Relaxed structures from a DFT study of H on O's site in HfO2 (P42/nmc)

They can include metastable forms and reference structures, such as a clean host or a free molecule. Learned potentials proposed many of the starting structures, and made any amorphous part.

A periodic cell (HHf20O39, charge -5), relaxed in r2SCAN:
60
Lattice="3.5764 7.1528 -5.2019 3.5764 7.1528 5.2019 7.1528 -3.5764 -5.2019" pbc="T T T"
O 9.901 2.668 -8.085
O 8.061 4.415 -7.413
Hf 9.872 4.368 -6.551
Hf 6.172 4.463 -6.539
O 9.93 2.594 -5.51
O 6.288 2.687 -5.503
O 9.947 6.178 -5.549
O 13.164 9.853 -5.455
O 6.557 6.143 -5.444
O 4.449 4.5 -4.957
O 8.043 0.822 -4.932
O 8.294 4.369 -4.775
O 8.311 7.958 -4.779
O 11.52 8.052 -4.831
Hf 8.042 -1.19 -4.171
Hf 4.474 6.516 -4.167
Hf 11.583 6.191 -4.028
Hf 8.011 9.788 -3.897
Hf 11.664 9.856 -3.864
Hf 8.078 2.559 -3.848
Hf 4.447 2.782 -3.833
Hf 8.015 6.157 -3.831
O 6.266 2.684 -2.958
O 6.272 -0.818 -2.889
O 9.917 2.579 -2.9
O 2.599 2.827 -2.933
O 6.237 6.177 -2.868
O 9.897 6.366 -2.868
O 6.2 9.829 -2.903
O 9.824 9.833 -2.906
O 4.465 8.039 -2.475
O 4.408 0.888 -2.253
O 11.651 8.245 -2.264
O 8.005 11.448 -2.308
O 8.026 1.093 -2.212
O 4.503 4.274 -2.223
O 8.108 4.491 -2.221
O 8.032 8.071 -2.237
Hf 6.212 8.115 -1.381
Hf 6.198 0.854 -1.263
Hf 2.711 4.38 -1.325
Hf 10.087 4.499 -1.252
Hf 9.905 8.034 -1.314
Hf 6.24 11.701 -1.314
Hf 2.451 0.82 -1.222
Hf 6.323 4.499 -1.247
O 6.235 2.672 -0.358
O 2.923 2.644 -0.273
O 6.183 6.333 -0.321
O 9.542 6.318 -0.262
O 6.131 9.885 -0.335
H 0.89 0.878 -0.108
O 4.462 8.018 0.079
O 4.558 4.456 0.349
O 7.878 8.151 0.386
O 7.76 4.524 0.453
Hf 4.514 6.29 1.207
Hf 8.081 6.348 1.345
O 6.217 6.135 2.342
O 4.496 8.046 2.511

A periodic cell (HHf20O39, charge -4, atomic moments summing to 0.7 μB), relaxed in r2SCAN:
60
Lattice="3.5764 7.1528 -5.2019 3.5764 7.1528 5.2019 7.1528 -3.5764 -5.2019" pbc="T T T"
O 9.946 2.588 -8.043
O 8.113 4.404 -7.477
Hf 9.896 4.343 -6.507
Hf 6.262 4.358 -6.542
O 6.043 2.606 -5.551
O 9.787 2.597 -5.469
O 9.772 6.135 -5.527
O 6.466 6.075 -5.449
O 13.142 9.774 -5.42
O 4.381 4.475 -4.998
O 7.887 0.803 -4.857
O 8.034 4.279 -4.851
O 8.096 7.934 -4.845
O 11.277 8.065 -4.777
H 5.611 7.975 -4.452
Hf 4.452 6.463 -4.177
Hf 7.995 -1.179 -4.12
Hf 11.605 6.218 -4.001
Hf 4.498 2.719 -3.883
Hf 8.043 6.086 -3.887
Hf 8.051 9.781 -3.945
Hf 8.148 2.516 -3.796
Hf 11.722 9.826 -3.83
O 2.64 2.967 -3.069
O 6.29 2.586 -2.977
O 6.215 9.859 -2.98
O 6.292 -0.773 -2.888
O 6.287 6.207 -2.876
O 9.868 6.328 -2.875
O 9.852 9.836 -2.942
O 9.977 2.641 -2.846
O 4.452 8.043 -2.434
O 8.092 11.482 -2.381
O 4.389 0.895 -2.3
O 4.578 4.268 -2.295
O 8.124 4.416 -2.275
O 8.039 8.122 -2.258
O 11.652 8.198 -2.212
O 8.078 1.113 -2.138
Hf 2.814 4.408 -1.376
Hf 6.245 8.062 -1.371
Hf 6.361 11.659 -1.351
Hf 6.218 0.861 -1.272
Hf 6.359 4.472 -1.307
Hf 9.887 7.978 -1.326
Hf 2.562 0.723 -1.176
Hf 10.135 4.404 -1.223
O 2.706 2.624 -0.394
O 5.993 2.682 -0.403
O 6.001 9.876 -0.419
O 9.555 6.248 -0.281
O 6.078 6.263 -0.348
O 4.386 7.996 0.17
O 4.343 4.461 0.299
O 7.718 4.461 0.413
O 7.737 8.06 0.36
Hf 4.558 6.24 1.245
Hf 8.101 6.281 1.332
O 6.259 6.137 2.343
O 4.606 8.149 2.64

A periodic cell (HHf20O39, charge +3), relaxed in HSE06:
60
Lattice="3.5764 7.1528 -5.2019 3.5764 7.1528 5.2019 7.1528 -3.5764 -5.2019" pbc="T T T"
O 9.791 2.692 -7.969
O 8.086 4.493 -7.555
Hf 9.931 4.56 -6.57
Hf 6.242 4.412 -6.543
H 4.791 6.448 -6.044
O 6.227 2.623 -5.516
O 5.577 6.618 -5.507
O 9.68 2.846 -5.449
O 9.861 6.299 -5.361
O 13.683 9.951 -5.393
O 6.619 -1.123 -5.346
O 7.697 4.714 -4.975
O 7.893 7.993 -5.046
O 8.025 1.007 -4.878
O 4.509 4.386 -4.861
O 11.763 8.096 -4.892
Hf 4.539 2.524 -3.995
Hf 7.995 2.906 -3.991
Hf 11.677 6.246 -3.897
Hf 8.018 9.774 -3.944
Hf 8.148 6.349 -3.796
Hf 11.584 9.853 -3.802
Hf 8.109 -0.682 -3.742
Hf 4.428 6.059 -3.699
O 6.279 2.753 -2.857
O 9.739 2.829 -2.887
O 6.29 6.346 -2.882
O 9.758 10.102 -2.903
O 6.255 -0.853 -2.776
O 2.738 2.71 -2.839
O 9.894 6.247 -2.759
O 6.359 9.905 -2.754
O 4.497 8.089 -2.548
O 4.564 0.96 -2.44
O 8.002 4.573 -2.398
O 8.147 8.057 -2.381
O 8.088 0.831 -2.263
O 11.577 8.12 -2.307
O 4.446 4.601 -2.202
O 8.012 11.946 -2.212
Hf 2.801 1.063 -1.47
Hf 9.762 4.416 -1.405
Hf 6.283 0.884 -1.306
Hf 6.269 4.43 -1.287
Hf 6.294 7.975 -1.349
Hf 2.611 4.573 -1.183
Hf 9.906 7.851 -1.167
Hf 6.306 11.591 -1.171
O 2.44 2.618 -0.179
O 6.171 2.648 -0.236
O 6.196 6.21 -0.237
O 6.351 9.747 -0.216
O 8.05 4.422 0.187
O 8.167 7.856 0.193
O 4.481 8.068 0.178
O 4.239 4.468 0.367
Hf 8.049 6.138 1.348
Hf 4.457 6.282 1.366
O 6.327 6.327 2.378
O 4.491 8.057 2.877

A periodic cell (HHf20O39, charge +2, net moment 1 μB), relaxed in HSE06:
60
Lattice="3.5764 7.1528 -5.2019 3.5764 7.1528 5.2019 7.1528 -3.5764 -5.2019" pbc="T T T"
O 9.769 2.699 -7.994
O 8.084 4.51 -7.533
Hf 9.93 4.53 -6.593
Hf 6.234 4.462 -6.514
O 6.223 2.628 -5.53
O 9.684 2.836 -5.455
O 5.564 6.607 -5.531
O 13.711 9.943 -5.413
O 6.622 -1.14 -5.311
O 9.855 6.244 -5.338
O 7.803 7.95 -5.114
O 7.694 4.731 -4.959
O 8.004 1.014 -4.868
O 11.838 8.072 -4.915
O 4.514 4.378 -4.848
Hf 4.549 2.502 -4.009
Hf 7.982 2.931 -3.994
Hf 8.079 9.692 -3.961
Hf 11.649 6.254 -3.885
Hf 8.201 6.397 -3.794
Hf 11.494 9.798 -3.797
Hf 8.123 -0.67 -3.731
Hf 4.414 6.064 -3.714
O 2.739 2.721 -2.855
O 6.273 2.802 -2.876
O 9.723 2.844 -2.906
O 6.295 6.346 -2.9
O 9.724 10.219 -2.881
O 6.379 9.917 -2.77
O 6.267 -0.863 -2.746
O 9.914 6.222 -2.692
O 4.503 8.083 -2.563
O 4.591 0.975 -2.442
O 8.014 4.591 -2.402
O 8.135 8.063 -2.358
O 11.574 8.127 -2.297
O 8.076 0.828 -2.244
O 4.44 4.634 -2.187
O 8.009 12.041 -2.173
Hf 2.798 1.058 -1.499
Hf 9.76 4.401 -1.394
Hf 6.278 7.966 -1.356
Hf 6.285 4.459 -1.317
Hf 6.278 0.861 -1.226
Hf 2.627 4.558 -1.172
Hf 6.315 11.567 -1.181
Hf 9.912 7.832 -1.144
H 8.345 13.59 -0.857
O 6.178 2.688 -0.265
O 2.396 2.616 -0.207
O 6.185 6.212 -0.247
O 6.397 9.721 -0.232
O 8.051 4.411 0.19
O 8.195 7.828 0.201
O 4.491 8.073 0.172
O 4.219 4.448 0.391
Hf 8.081 6.111 1.362
Hf 4.452 6.264 1.363
O 6.345 6.346 2.36
O 4.484 8.046 2.864

A periodic cell (HHf20O39, charge +1), relaxed in HSE06:
60
Lattice="3.5764 7.1528 -5.2019 3.5764 7.1528 5.2019 7.1528 -3.5764 -5.2019" pbc="T T T"
O 9.801 2.699 -8.066
O 8.026 4.496 -7.561
Hf 6.241 4.505 -6.484
Hf 9.834 4.499 -6.524
O 6.262 2.68 -5.49
O 9.812 2.716 -5.476
O 6.103 6.328 -5.468
O 9.875 6.288 -5.465
O 13.591 9.884 -5.476
O 7.986 4.541 -4.977
O 8.017 8.059 -4.986
O 8.05 0.939 -4.93
O 4.482 4.423 -4.932
O 11.71 8.08 -4.944
Hf 4.485 2.605 -3.952
Hf 8.031 2.753 -3.953
Hf 8.066 -0.831 -3.881
Hf 4.449 6.195 -3.882
Hf 8.039 6.308 -3.898
Hf 11.642 6.268 -3.897
Hf 8.058 9.815 -3.892
Hf 11.602 9.846 -3.885
O 6.253 -0.915 -2.87
O 2.719 2.662 -2.874
O 6.259 2.687 -2.877
O 9.8 2.714 -2.877
O 9.824 6.238 -2.875
O 6.26 6.288 -2.872
O 6.29 9.824 -2.86
O 9.83 9.841 -2.866
O 4.513 0.89 -2.385
O 8.005 4.483 -2.386
O 8.065 8.026 -2.355
O 8.066 0.83 -2.346
O 4.45 4.541 -2.346
O 11.618 8.014 -2.347
O 4.468 8.051 -2.332
O 8.047 11.662 -2.349
Hf 2.749 0.905 -1.369
Hf 9.771 4.455 -1.371
Hf 6.286 0.898 -1.32
Hf 2.654 4.475 -1.276
Hf 6.229 4.457 -1.324
Hf 6.251 8.011 -1.313
Hf 9.851 8.008 -1.283
Hf 6.283 11.614 -1.273
O 2.52 2.63 -0.268
O 6.263 2.68 -0.269
O 6.233 6.217 -0.265
O 9.998 6.187 -0.265
O 6.298 9.802 -0.273
O 8.087 4.45 0.216
O 8.11 7.969 0.226
O 4.389 4.434 0.255
O 4.486 8.047 0.305
H 0.903 0.895 0.466
Hf 4.451 6.243 1.297
Hf 8.042 6.204 1.306
O 6.262 6.288 2.325
O 4.472 8.058 2.965

A periodic cell (HHf20O39, net moment 1 μB), relaxed in HSE06:
60
Lattice="3.5764 7.1528 -5.2019 3.5764 7.1528 5.2019 7.1528 -3.5764 -5.2019" pbc="T T T"
O 9.791 2.661 -8.044
O 8.028 4.491 -7.543
Hf 6.229 4.489 -6.481
Hf 9.821 4.5 -6.524
O 6.257 2.682 -5.489
O 9.817 2.714 -5.475
O 6.149 6.287 -5.479
O 9.859 6.282 -5.467
O 13.545 9.847 -5.494
O 8.005 4.51 -4.954
O 8.033 0.918 -4.945
O 4.476 4.445 -4.945
O 8.01 8.052 -4.949
O 11.685 8.067 -4.944
Hf 8.043 -0.961 -3.928
Hf 4.47 2.666 -3.933
Hf 8.039 2.693 -3.935
Hf 4.438 6.322 -3.931
Hf 8.032 6.279 -3.884
Hf 11.624 6.269 -3.896
Hf 8.045 9.832 -3.895
Hf 11.611 9.843 -3.89
O 2.691 2.657 -2.884
O 6.256 2.677 -2.884
O 9.815 2.716 -2.884
O 9.822 6.224 -2.879
O 6.26 6.279 -2.852
O 9.832 9.841 -2.879
O 6.24 -0.873 -2.842
O 6.289 9.817 -2.849
O 8.003 4.475 -2.353
O 4.466 8.048 -2.363
O 11.609 8.015 -2.357
O 8.047 11.646 -2.357
O 4.493 0.9 -2.349
O 8.07 0.873 -2.346
O 4.449 4.49 -2.348
O 8.074 8.024 -2.335
Hf 2.739 0.913 -1.316
Hf 6.293 0.895 -1.336
Hf 2.661 4.499 -1.301
Hf 6.215 4.469 -1.327
Hf 9.765 4.453 -1.33
Hf 6.274 8.018 -1.329
Hf 9.861 8.024 -1.274
Hf 6.278 11.593 -1.295
O 2.582 2.68 -0.283
O 6.256 2.683 -0.279
O 6.241 6.238 -0.264
O 9.981 6.215 -0.281
O 6.281 9.801 -0.272
O 8.077 4.465 0.245
H 1.076 0.895 0.33
O 4.415 4.46 0.258
O 4.469 8.048 0.297
O 8.099 7.998 0.253
Hf 8.043 6.233 1.322
Hf 4.458 6.255 1.307
O 6.262 6.279 2.326
O 4.469 8.044 2.993

A periodic cell (HHf20O39, charge -1), relaxed in HSE06:
60
Lattice="3.5764 7.1528 -5.2019 3.5764 7.1528 5.2019 7.1528 -3.5764 -5.2019" pbc="T T T"
H 10.495 4.473 -9.505
O 9.856 2.579 -8.074
O 8.104 4.483 -7.555
Hf 6.275 4.462 -6.503
Hf 9.874 4.486 -6.518
O 6.301 2.681 -5.496
O 9.869 2.7 -5.506
O 6.23 6.248 -5.495
O 9.926 6.266 -5.502
O 13.529 9.843 -5.543
O 8.064 4.487 -4.963
O 8.083 0.875 -4.934
O 4.503 4.478 -4.929
O 8.069 8.029 -4.931
O 11.712 8.058 -4.912
Hf 8.085 -1.131 -4.069
Hf 4.471 6.484 -4.065
Hf 8.067 2.629 -3.909
Hf 4.458 2.723 -3.886
Hf 7.989 6.236 -3.902
Hf 11.601 6.267 -3.902
Hf 8.042 9.816 -3.907
Hf 11.659 9.85 -3.905
O 6.329 -0.79 -2.868
O 2.657 2.626 -2.904
O 6.272 2.681 -2.91
O 9.875 2.798 -2.937
O 6.218 6.247 -2.882
O 9.802 6.223 -2.908
O 6.251 9.872 -2.88
O 9.858 9.857 -2.883
O 8.001 4.49 -2.355
O 4.508 8.048 -2.374
O 4.509 0.895 -2.334
O 8.111 1.118 -2.266
O 4.454 4.272 -2.27
O 11.6 8.007 -2.344
O 8.057 8.057 -2.338
O 8.07 11.652 -2.341
Hf 6.308 0.898 -1.352
Hf 9.768 4.459 -1.355
Hf 2.701 0.904 -1.294
Hf 6.218 4.442 -1.316
Hf 2.665 4.497 -1.321
Hf 6.283 8.02 -1.304
Hf 9.848 8.055 -1.289
Hf 6.297 11.583 -1.299
O 2.666 2.685 -0.289
O 6.284 2.674 -0.27
O 6.244 6.244 -0.292
O 9.944 6.248 -0.328
O 6.31 9.81 -0.287
O 8.074 4.477 0.243
O 4.471 4.461 0.288
O 4.509 8.047 0.272
O 8.1 8.019 0.257
Hf 4.515 6.251 1.292
Hf 8.124 6.27 1.328
O 6.307 6.26 2.311
O 4.477 8.056 2.964

A periodic cell (HHf20O39, charge -2, net moment 1 μB), relaxed in HSE06:
60
Lattice="3.5764 7.1528 -5.2019 3.5764 7.1528 5.2019 7.1528 -3.5764 -5.2019" pbc="T T T"
O 9.831 2.566 -8.045
O 8.16 4.481 -7.58
Hf 6.354 4.51 -6.572
Hf 9.88 4.343 -6.454
O 10.132 6.23 -5.692
O 9.864 2.566 -5.476
O 6.354 2.774 -5.472
O 13.484 9.896 -5.546
O 6.179 6.211 -5.42
O 8.02 0.834 -5
O 8.15 4.518 -4.985
O 8.163 7.896 -4.959
O 11.782 8.058 -4.901
O 4.32 4.485 -4.777
H 6.866 -2.614 -4.298
Hf 8.104 -1.143 -4.096
Hf 4.412 6.527 -4.066
Hf 11.559 6.217 -4.021
Hf 8.013 9.69 -3.964
Hf 8.056 2.613 -3.9
Hf 11.6 9.834 -3.916
Hf 4.392 2.747 -3.759
Hf 7.868 6.185 -3.808
O 6.312 -0.597 -3.032
O 9.847 2.897 -2.984
O 9.795 6.086 -3.05
O 6.264 2.7 -2.903
O 2.536 2.719 -2.846
O 6.095 6.177 -2.797
O 6.302 9.928 -2.821
O 9.78 9.926 -2.841
O 8.028 7.977 -2.364
O 4.461 8.088 -2.376
O 11.458 8.067 -2.397
O 4.437 1.034 -2.301
O 8.145 1.177 -2.276
O 7.96 4.514 -2.335
O 8.064 11.867 -2.164
O 4.405 4.19 -2.093
Hf 6.286 0.87 -1.435
Hf 2.51 4.426 -1.395
Hf 9.829 4.481 -1.427
Hf 6.225 8.02 -1.315
Hf 2.648 0.889 -1.223
Hf 6.206 4.427 -1.209
Hf 9.778 8.156 -1.227
Hf 6.286 11.569 -1.206
O 9.71 6.286 -0.428
O 6.345 6.293 -0.254
O 6.318 2.586 -0.247
O 2.829 2.71 -0.228
O 6.225 9.756 -0.244
O 4.485 7.947 0.229
O 7.993 4.445 0.253
O 8.111 8.135 0.27
O 4.719 4.427 0.474
Hf 8.143 6.273 1.209
Hf 4.549 6.217 1.396
O 6.395 6.248 2.362
O 4.534 7.95 2.867

A periodic cell (HHf20O39, charge -3), relaxed in HSE06:
60
Lattice="3.5764 7.1528 -5.2019 3.5764 7.1528 5.2019 7.1528 -3.5764 -5.2019" pbc="T T T"
O 9.848 2.565 -8.057
O 8.142 4.4 -7.546
Hf 6.325 4.501 -6.582
Hf 9.86 4.323 -6.443
O 10.204 6.232 -5.749
O 13.483 9.926 -5.57
O 9.848 2.546 -5.473
O 6.403 2.791 -5.457
O 6.179 6.176 -5.395
O 8.015 0.818 -4.983
O 8.193 4.543 -4.956
O 8.238 7.845 -5.017
O 11.839 8.051 -4.862
O 4.314 4.483 -4.773
H 6.85 -2.605 -4.303
Hf 8.112 -1.18 -4.135
Hf 11.572 6.17 -4.064
Hf 4.409 6.558 -4.082
Hf 7.951 9.613 -3.976
Hf 8.07 2.622 -3.892
Hf 11.556 9.831 -3.885
Hf 7.825 6.193 -3.772
Hf 4.376 2.761 -3.728
O 6.303 -0.589 -3.055
O 9.817 6.098 -3.085
O 9.873 2.939 -3.015
O 6.265 2.718 -2.895
O 2.513 2.809 -2.869
O 6.047 6.112 -2.751
O 9.701 9.913 -2.818
O 6.284 9.974 -2.791
O 8.012 7.947 -2.373
O 4.426 8.096 -2.398
O 11.433 8.151 -2.371
O 4.398 1.053 -2.322
O 8.146 1.22 -2.255
O 7.989 4.54 -2.3
O 4.41 4.163 -2.053
O 8.042 11.927 -2.137
Hf 6.251 0.867 -1.458
Hf 9.959 4.499 -1.476
Hf 2.496 4.432 -1.417
Hf 6.177 8.021 -1.381
Hf 6.233 4.421 -1.181
Hf 9.767 8.175 -1.209
Hf 6.269 11.569 -1.178
Hf 2.628 0.877 -1.12
O 9.676 6.279 -0.453
O 6.349 2.553 -0.24
O 2.854 2.741 -0.238
O 6.345 6.327 -0.242
O 6.228 9.72 -0.249
O 4.465 7.912 0.17
O 7.916 4.453 0.317
O 8.157 8.164 0.276
O 4.751 4.394 0.507
Hf 8.136 6.298 1.185
Hf 4.586 6.195 1.385
O 6.423 6.195 2.374
O 4.618 7.963 2.75

A periodic cell (HHf20O39, charge -4, net moment 1 μB), relaxed in HSE06:
60
Lattice="3.5764 7.1528 -5.2019 3.5764 7.1528 5.2019 7.1528 -3.5764 -5.2019" pbc="T T T"
O 9.888 2.593 -8.01
O 8.158 4.409 -7.501
Hf 6.316 4.491 -6.624
Hf 9.886 4.255 -6.443
O 10.182 6.197 -5.777
O 13.258 9.929 -5.465
O 9.899 2.483 -5.408
O 6.401 2.82 -5.436
O 6.317 6.089 -5.338
O 7.993 0.824 -4.985
O 8.242 7.832 -5.012
O 8.326 4.472 -4.886
O 4.254 4.507 -4.77
O 11.775 8.019 -4.848
H 6.887 -2.589 -4.426
Hf 8.136 -1.141 -4.132
Hf 11.574 6.115 -4.097
Hf 4.432 6.555 -4.138
Hf 8.014 9.62 -4.001
Hf 11.628 9.827 -3.901
Hf 8.079 2.63 -3.846
Hf 7.871 6.151 -3.761
Hf 4.387 2.788 -3.721
O 6.301 -0.564 -3.104
O 9.852 6.131 -3.058
O 6.262 2.685 -2.89
O 2.516 2.891 -2.92
O 9.888 2.88 -2.905
O 6.074 6.129 -2.758
O 9.7 9.922 -2.812
O 6.303 9.958 -2.843
O 4.425 8.117 -2.453
O 4.361 1.003 -2.36
O 8.016 7.955 -2.406
O 8.117 1.173 -2.257
O 8.005 4.504 -2.281
O 11.456 8.253 -2.33
O 8.017 11.902 -2.119
O 4.442 4.166 -2.039
Hf 6.211 0.836 -1.463
Hf 2.513 4.394 -1.408
Hf 10.084 4.519 -1.403
Hf 6.177 8.032 -1.435
Hf 6.268 4.442 -1.155
Hf 9.769 8.186 -1.215
Hf 6.229 11.616 -1.172
Hf 2.519 0.836 -1.079
O 9.542 6.298 -0.471
O 6.329 2.543 -0.256
O 6.363 6.363 -0.26
O 6.17 9.738 -0.311
O 2.904 2.728 -0.236
O 4.456 7.877 0.112
O 8.127 8.234 0.25
O 7.806 4.487 0.408
O 4.798 4.403 0.524
Hf 8.093 6.378 1.194
Hf 4.548 6.188 1.388
O 6.372 6.169 2.381
O 4.642 8.038 2.606

A periodic cell (HHf20O39, charge -5), relaxed in HSE06:
60
Lattice="3.5764 7.1528 -5.2019 3.5764 7.1528 5.2019 7.1528 -3.5764 -5.2019" pbc="T T T"
O 9.899 2.623 -8.045
O 8.043 4.336 -7.35
Hf 6.114 4.496 -6.577
Hf 9.815 4.264 -6.46
O 10.111 6.201 -5.708
O 6.542 2.8 -5.512
O 9.904 2.477 -5.411
O 13.193 9.869 -5.432
O 6.546 6.064 -5.332
O 8.033 0.784 -4.965
O 4.44 4.472 -4.947
O 8.293 7.945 -4.898
O 11.727 8.01 -4.85
O 8.525 4.448 -4.686
H 6.865 -2.679 -4.491
Hf 8.043 -1.185 -4.213
Hf 4.467 6.486 -4.182
Hf 11.566 6.117 -4.112
Hf 8.074 2.573 -3.912
Hf 7.933 9.751 -3.911
Hf 11.601 9.834 -3.863
Hf 4.415 2.799 -3.736
Hf 7.959 6.187 -3.73
O 6.24 -0.68 -3.008
O 2.538 2.931 -2.971
O 9.918 6.405 -2.95
O 6.295 2.794 -2.941
O 9.71 9.845 -2.876
O 6.147 9.868 -2.888
O 9.88 2.726 -2.824
O 6.109 6.168 -2.784
O 4.357 8.084 -2.501
O 4.359 1.012 -2.36
O 8.027 1.133 -2.267
O 7.96 8.013 -2.334
O 11.541 8.336 -2.278
O 7.911 11.548 -2.334
O 8.101 4.65 -2.17
O 4.473 4.228 -2.118
Hf 6.087 8.054 -1.484
Hf 6.165 0.844 -1.378
Hf 2.566 4.378 -1.399
Hf 10.152 4.468 -1.305
Hf 9.798 8.107 -1.288
Hf 6.328 4.487 -1.17
Hf 6.145 11.659 -1.236
Hf 2.441 0.785 -1.1
O 9.585 6.282 -0.365
O 6.428 2.607 -0.341
O 2.919 2.693 -0.264
O 6.402 6.426 -0.259
O 6.171 9.759 -0.337
O 4.444 7.878 0.062
O 8.248 8.277 0.29
O 4.793 4.446 0.421
O 7.795 4.532 0.513
Hf 8.065 6.436 1.221
Hf 4.488 6.21 1.368
O 6.281 6.149 2.406
O 4.584 8.079 2.504

A periodic cell (HHf20O39, net moment 1 μB), relaxed in HSE06:
60
Lattice="3.5764 7.1528 -5.2019 3.5764 7.1528 5.2019 7.1528 -3.5764 -5.2019" pbc="T T T"
O 9.789 2.679 -8.061
O 8.023 4.486 -7.545
Hf 6.232 4.485 -6.478
Hf 9.816 4.5 -6.527
O 6.257 2.675 -5.491
O 9.826 2.711 -5.482
O 6.139 6.286 -5.48
O 9.867 6.277 -5.464
O 13.547 9.842 -5.495
O 8.045 0.911 -4.958
O 8.009 4.506 -4.956
O 8.018 8.046 -4.951
O 4.484 4.437 -4.939
O 11.686 8.06 -4.947
Hf 8.055 -1.007 -3.956
Hf 4.472 2.653 -3.932
Hf 8.045 2.675 -3.928
Hf 4.445 6.281 -3.916
Hf 8.04 6.269 -3.881
Hf 11.632 6.263 -3.894
Hf 8.03 9.821 -3.894
Hf 11.598 9.839 -3.896
O 2.7 2.669 -2.876
O 6.252 2.709 -2.889
O 9.831 2.742 -2.896
O 9.829 6.232 -2.877
O 6.262 6.263 -2.86
O 9.82 9.836 -2.881
O 6.253 -0.882 -2.833
O 6.284 9.843 -2.83
O 4.51 0.911 -2.354
O 8.014 4.487 -2.35
O 4.466 8.04 -2.371
O 11.608 8.026 -2.363
O 8.052 11.664 -2.353
O 8.071 0.941 -2.344
O 4.443 4.522 -2.347
O 8.062 8.019 -2.338
Hf 2.752 0.901 -1.323
Hf 6.303 0.893 -1.329
Hf 9.776 4.448 -1.332
Hf 2.65 4.494 -1.296
Hf 6.22 4.466 -1.336
Hf 6.266 8.019 -1.324
Hf 9.858 8.024 -1.281
Hf 6.275 11.593 -1.298
O 2.584 2.668 -0.279
O 6.269 2.681 -0.281
O 6.235 6.232 -0.271
O 9.958 6.22 -0.276
O 6.283 9.803 -0.267
O 8.084 4.462 0.247
O 8.09 7.996 0.249
H 0.927 0.863 0.309
O 4.416 4.446 0.259
O 4.483 8.047 0.294
Hf 4.474 6.245 1.297
Hf 8.065 6.229 1.316
O 6.277 6.295 2.32
O 4.481 8.064 2.992

A periodic cell (HHf20O39, charge +3), relaxed in DD-RSH-CAM:
60
Lattice="3.5764 7.1528 -5.2019 3.5764 7.1528 5.2019 7.1528 -3.5764 -5.2019" pbc="T T T"
O 9.793 2.691 -7.973
O 8.085 4.494 -7.556
Hf 9.929 4.56 -6.571
Hf 6.245 4.406 -6.543
H 4.803 6.445 -6.039
O 6.226 2.623 -5.515
O 9.678 2.845 -5.454
O 5.58 6.613 -5.508
O 6.614 -1.115 -5.352
O 9.859 6.299 -5.367
O 13.685 9.949 -5.401
O 7.699 4.709 -4.972
O 7.893 7.995 -5.04
O 8.025 1.008 -4.876
O 4.505 4.384 -4.857
O 11.765 8.094 -4.888
Hf 4.537 2.525 -3.993
Hf 7.997 2.903 -3.989
Hf 11.674 6.245 -3.898
Hf 8.018 9.776 -3.944
Hf 8.144 6.348 -3.796
Hf 11.587 9.852 -3.803
Hf 8.106 -0.678 -3.743
Hf 4.429 6.055 -3.699
O 6.279 2.752 -2.862
O 9.742 2.835 -2.891
O 6.288 6.346 -2.883
O 9.761 10.1 -2.905
O 6.255 -0.852 -2.778
O 2.735 2.7 -2.843
O 9.892 6.248 -2.764
O 6.356 9.905 -2.761
O 4.495 8.089 -2.541
O 4.56 0.963 -2.435
O 8.004 4.572 -2.395
O 8.142 8.053 -2.378
O 8.087 0.825 -2.259
O 11.578 8.122 -2.301
O 4.447 4.605 -2.2
O 8.015 11.941 -2.208
Hf 2.798 1.065 -1.468
Hf 9.765 4.419 -1.406
Hf 6.292 7.976 -1.35
Hf 6.28 0.884 -1.306
Hf 6.272 4.433 -1.288
Hf 2.612 4.576 -1.183
Hf 9.903 7.856 -1.17
Hf 6.306 11.59 -1.171
O 2.444 2.624 -0.183
O 6.169 2.649 -0.242
O 6.198 6.211 -0.242
O 6.352 9.746 -0.22
O 8.051 4.422 0.193
O 8.169 7.86 0.198
O 4.479 8.066 0.184
O 4.24 4.471 0.37
Hf 8.05 6.142 1.349
Hf 4.458 6.282 1.37
O 6.328 6.326 2.376
O 4.491 8.057 2.88

A periodic cell (HHf20O39, charge +2, net moment 1 μB), relaxed in DD-RSH-CAM:
60
Lattice="3.5764 7.1528 -5.2019 3.5764 7.1528 5.2019 7.1528 -3.5764 -5.2019" pbc="T T T"
O 9.77 2.699 -7.998
O 8.084 4.513 -7.533
Hf 9.927 4.531 -6.593
Hf 6.237 4.456 -6.515
O 6.222 2.629 -5.529
O 9.681 2.835 -5.46
O 5.568 6.6 -5.532
O 13.715 9.942 -5.421
O 6.616 -1.13 -5.318
O 9.854 6.246 -5.342
O 7.802 7.954 -5.108
O 7.696 4.724 -4.957
O 8.003 1.015 -4.867
O 11.843 8.069 -4.912
O 4.51 4.376 -4.845
Hf 4.546 2.504 -4.007
Hf 7.984 2.928 -3.993
Hf 8.081 9.697 -3.958
Hf 11.647 6.253 -3.884
Hf 8.195 6.395 -3.794
Hf 11.498 9.796 -3.799
Hf 8.119 -0.667 -3.733
Hf 4.414 6.06 -3.714
O 2.736 2.71 -2.859
O 6.273 2.803 -2.882
O 9.725 2.85 -2.909
O 6.291 6.345 -2.9
O 9.729 10.219 -2.882
O 6.376 9.917 -2.776
O 6.267 -0.864 -2.748
O 9.911 6.221 -2.698
O 4.5 8.083 -2.554
O 4.588 0.978 -2.436
O 8.016 4.588 -2.398
O 8.129 8.057 -2.358
O 11.576 8.128 -2.291
O 8.075 0.821 -2.241
O 4.44 4.638 -2.185
O 8.012 12.035 -2.169
Hf 2.795 1.059 -1.495
Hf 9.763 4.405 -1.395
Hf 6.276 7.967 -1.357
Hf 6.287 4.46 -1.317
Hf 6.276 0.862 -1.228
Hf 2.628 4.56 -1.172
Hf 6.315 11.566 -1.181
Hf 9.908 7.838 -1.149
H 8.358 13.586 -0.852
O 6.176 2.689 -0.27
O 6.186 6.213 -0.252
O 2.399 2.623 -0.212
O 6.399 9.72 -0.237
O 8.051 4.412 0.196
O 8.198 7.832 0.206
O 4.489 8.072 0.178
O 4.219 4.452 0.393
Hf 8.082 6.114 1.361
Hf 4.454 6.265 1.368
O 6.346 6.346 2.359
O 4.485 8.045 2.868
